Relaxed structures: CsCNS

Shear strain was applied to CsCNS between [010] and [001]. The strain is the decrease of the right angle between them, in hundredths of a radian. Only the atoms relaxed in the strained cells.

CsCNS (Pnma), +1.2% shear strain between [010] and [001], relaxed in PBEsol (VASP):
{"group": "P2_1/c", "cell": {"a": 6.245, "b": 7.941, "c": 10.298, "beta": 126.64}, "sites": [["C", "4e", 0.1897, 0.6737, 0.939], ["Cs", "4e", 0.3543, 0.1776, 0.1067], ["N", "4e", 0.2826, 0.7103, 0.5305], ["S", "4e", 0.0587, 0.5186, 0.8103]]}

CsCNS (Pnma), +1.2% shear strain between [010] and [001], relaxed in PBEsol+D3(BJ) (SIESTA):
{"group": "P2_1/c", "cell": {"a": 6.032, "b": 7.531, "c": 10.099, "beta": 125.98}, "sites": [["C", "4e", 0.1849, 0.664, 0.935], ["Cs", "4e", 0.3576, 0.185, 0.1093], ["N", "4e", 0.2842, 0.7145, 0.5329], ["S", "4e", 0.0435, 0.506, 0.7956]]}

CsCNS (Pnma), +2.4% shear strain between [010] and [001], relaxed in PBEsol (VASP):
{"group": "P2_1/c", "cell": {"a": 6.245, "b": 7.941, "c": 10.239, "beta": 126.2}, "sites": [["C", "4e", 0.1902, 0.6736, 0.939], ["Cs", "4e", 0.3521, 0.1775, 0.1066], ["N", "4e", 0.2845, 0.7104, 0.5304], ["S", "4e", 0.0571, 0.5185, 0.8103]]}

CsCNS (Pnma), +2.4% shear strain between [010] and [001], relaxed in PBEsol+D3(BJ) (SIESTA):
{"group": "P2_1/c", "cell": {"a": 6.033, "b": 7.531, "c": 10.041, "beta": 125.54}, "sites": [["C", "4e", 0.1849, 0.664, 0.935], ["Cs", "4e", 0.3561, 0.185, 0.1092], ["N", "4e", 0.2855, 0.7146, 0.5329], ["S", "4e", 0.0414, 0.506, 0.7957]]}

CsCNS (Pnma), +3.6% shear strain between [010] and [001], relaxed in PBEsol (VASP):
{"group": "P2_1/c", "cell": {"a": 6.246, "b": 7.941, "c": 10.179, "beta": 125.76}, "sites": [["C", "4e", 0.191, 0.6735, 0.939], ["Cs", "4e", 0.3496, 0.1774, 0.1066], ["N", "4e", 0.2869, 0.7106, 0.5304], ["S", "4e", 0.0553, 0.5186, 0.8103]]}

CsCNS (Pnma), +3.6% shear strain between [010] and [001], relaxed in PBEsol+D3(BJ) (SIESTA):
{"group": "P2_1/c", "cell": {"a": 6.033, "b": 7.531, "c": 9.983, "beta": 125.09}, "sites": [["C", "4e", 0.1847, 0.6639, 0.935], ["Cs", "4e", 0.3548, 0.1848, 0.1092], ["N", "4e", 0.2866, 0.7148, 0.5329], ["S", "4e", 0.0394, 0.5059, 0.7958]]}
